Relaxed structures: Ta2Re2SeTe7

Hydrostatic pressure was applied to Ta2Re2SeTe7. The atoms and the lattice relaxed at each pressure.

Ta2Re2SeTe7 (P3m1), at 1.5 GPa, relaxed in r2SCAN+rVV10:
{"group": "P3m1", "cell": {"a": 3.609, "c": 26.554}, "sites": [["Re", "1a", 0, 0, 0.8816], ["Re", "1c", "2/3", "1/3", 0.1163], ["Se", "1a", 0, 0, 0.062], ["Ta", "1a", 0, 0, 0.3694], ["Ta", "1c", "2/3", "1/3", 0.6295], ["Te", "1a", 0, 0, 0.1806], ["Te", "1a", 0, 0, 0.5607], ["Te", "1a", 0, 0, 0.6985], ["Te", "1c", "2/3", "1/3", 0.3005], ["Te", "1c", "2/3", "1/3", 0.4383], ["Te", "1c", "2/3", "1/3", 0.818], ["Te", "1c", "2/3", "1/3", 0.9447]]}

Ta2Re2SeTe7 (P3m1), at 1.5 GPa, relaxed in rVV10:
{"group": "P3m1", "cell": {"a": 3.663, "c": 26.745}, "sites": [["Re", "1a", 0, 0, 0.8818], ["Re", "1c", "2/3", "1/3", 0.1162], ["Se", "1a", 0, 0, 0.0611], ["Ta", "1a", 0, 0, 0.3695], ["Ta", "1c", "2/3", "1/3", 0.6293], ["Te", "1a", 0, 0, 0.1815], ["Te", "1a", 0, 0, 0.5599], ["Te", "1a", 0, 0, 0.6989], ["Te", "1c", "2/3", "1/3", 0.2998], ["Te", "1c", "2/3", "1/3", 0.4389], ["Te", "1c", "2/3", "1/3", 0.8172], ["Te", "1c", "2/3", "1/3", 0.9457]]}

Ta2Re2SeTe7 (P3m1), at 3 GPa, relaxed in r2SCAN+rVV10:
{"group": "P3m1", "cell": {"a": 3.584, "c": 26.158}, "sites": [["Re", "1a", 0, 0, 0.8817], ["Re", "1c", "2/3", "1/3", 0.1163], ["Se", "1a", 0, 0, 0.0611], ["Ta", "1a", 0, 0, 0.3693], ["Ta", "1c", "2/3", "1/3", 0.6295], ["Te", "1a", 0, 0, 0.1819], ["Te", "1a", 0, 0, 0.5595], ["Te", "1a", 0, 0, 0.6996], ["Te", "1c", "2/3", "1/3", 0.2992], ["Te", "1c", "2/3", "1/3", 0.4393], ["Te", "1c", "2/3", "1/3", 0.8167], ["Te", "1c", "2/3", "1/3", 0.9459]]}

Ta2Re2SeTe7 (P3m1), at 3 GPa, relaxed in rVV10:
{"group": "P3m1", "cell": {"a": 3.635, "c": 26.379}, "sites": [["Re", "1a", 0, 0, 0.8819], ["Re", "1c", "2/3", "1/3", 0.1162], ["Se", "1a", 0, 0, 0.0603], ["Ta", "1a", 0, 0, 0.3694], ["Ta", "1c", "2/3", "1/3", 0.6293], ["Te", "1a", 0, 0, 0.1827], ["Te", "1a", 0, 0, 0.5588], ["Te", "1a", 0, 0, 0.6999], ["Te", "1c", "2/3", "1/3", 0.2988], ["Te", "1c", "2/3", "1/3", 0.4399], ["Te", "1c", "2/3", "1/3", 0.816], ["Te", "1c", "2/3", "1/3", 0.9469]]}

Ta2Re2SeTe7 (P3m1), at 4.5 GPa, relaxed in r2SCAN+rVV10:
{"group": "P3m1", "cell": {"a": 3.562, "c": 25.845}, "sites": [["Re", "1a", 0, 0, 0.8817], ["Re", "1c", "2/3", "1/3", 0.1163], ["Se", "1a", 0, 0, 0.0604], ["Ta", "1a", 0, 0, 0.3693], ["Ta", "1c", "2/3", "1/3", 0.6294], ["Te", "1a", 0, 0, 0.1831], ["Te", "1a", 0, 0, 0.5585], ["Te", "1a", 0, 0, 0.7004], ["Te", "1c", "2/3", "1/3", 0.2983], ["Te", "1c", "2/3", "1/3", 0.4402], ["Te", "1c", "2/3", "1/3", 0.8156], ["Te", "1c", "2/3", "1/3", 0.9469]]}

Ta2Re2SeTe7 (P3m1), at 4.5 GPa, relaxed in rVV10:
{"group": "P3m1", "cell": {"a": 3.609, "c": 26.115}, "sites": [["Re", "1a", 0, 0, 0.8819], ["Re", "1c", "2/3", "1/3", 0.1162], ["Se", "1a", 0, 0, 0.0596], ["Ta", "1a", 0, 0, 0.3694], ["Ta", "1c", "2/3", "1/3", 0.6292], ["Te", "1a", 0, 0, 0.1838], ["Te", "1a", 0, 0, 0.5578], ["Te", "1a", 0, 0, 0.7007], ["Te", "1c", "2/3", "1/3", 0.2979], ["Te", "1c", "2/3", "1/3", 0.4407], ["Te", "1c", "2/3", "1/3", 0.8149], ["Te", "1c", "2/3", "1/3", 0.9478]]}
